NbPdGe (P63/mmc)

NbPdGe was built from NbPdGa (P63/mmc) by replacing Ga by Ge.

Method
The geometry is from r2SCAN (our DFT code, 500 eV cutoff) under symmetry constraints. Values from the hybrid HSE06 (our DFT code) follow a separate relaxation.

Computing times, on virtual CPUs of a shared AMD EPYC server
Method | k-points | One run
r2SCAN (our DFT code) | 10×10×7 | 33 s on 1 CPU
mBEEF (VASP) | 10×10×7 | not given
rSCAN (GPAW) | 10×10×7 | not given
HSE06 (our DFT code) | 8×8×6 | 40 s on 4 CPUs
One run is the wall time to compute the 6-atom cell from scratch, at fixed geometry with those k-points, plus any analysis of its bands, orbitals and charges, which differs between methods.

A machine-learned potential finds that this structure, once disturbed, distorts and gains at least 151 meV per atom. The plasma energy is the unscreened one, from the bands' slopes on the Fermi surface, which was sampled on a fine grid of its own, and not on the k-mesh. It is not the plasmon's energy, which is shifted by transitions between bands. Among metals that have been measured, Drude fits to optical data mostly come within 10% of such values for simple and noble metals. They are up to about 40% lower for transition metals and their compounds, and lower still for strongly correlated ones. The mean over directions is a root mean square. The product ρλ of resistivity and mean free path follows from the Fermi surface alone, which was sampled on a fine grid of its own, and not on the k-mesh. It assumes one mean free path λ for all electrons, and gives neither ρ nor λ by itself. The smaller it is, the less resistivity a thin film's or wire's surfaces add. As a guide to real films it is rough: among metals that have been measured, fits to resistivity against thickness match it for some, and are larger for most, at times tenfold. The mean over directions is a harmonic one. HSE06 tends to make a metal's bands too wide and its moments too large, so a GGA is often nearer to measurement.

Structure
data_NbPdGe
_symmetry_space_group_name_H-M 'P63/mmc'
_symmetry_Int_Tables_number 194
_cell_length_a 4.347
_cell_length_b 4.347
_cell_length_c 5.806
_cell_angle_alpha 90
_cell_angle_beta 90
_cell_angle_gamma 120
loop_
_atom_site_label
_atom_site_fract_x
_atom_site_fract_y
_atom_site_fract_z
Ge1 0.6667 0.3333 0.25
Nb1 0 0 0
Pd1 0.3333 0.6667 0.25

Stability
At 0 K, PBEsol in our DFT code finds it unstable, with imaginary vibration at the zone centre (down to 73i cm⁻¹).

Properties
Method | Formation energy (eV/atom) | Volume per atom (Å³) | Drude plasma energy (mean over directions), in eV | Resistivity times mean free path, ρλ (mean over directions), in 10⁻¹⁶ Ω m²
r2SCAN | −0.379 | 15.84 | 3.09 | 18.3
HSE06 | −0.505 | 15.69 | n/a | n/a

It has no band gap in r2SCAN, and the states at the Fermi level are mainly Nb d. It has none in HSE06 either.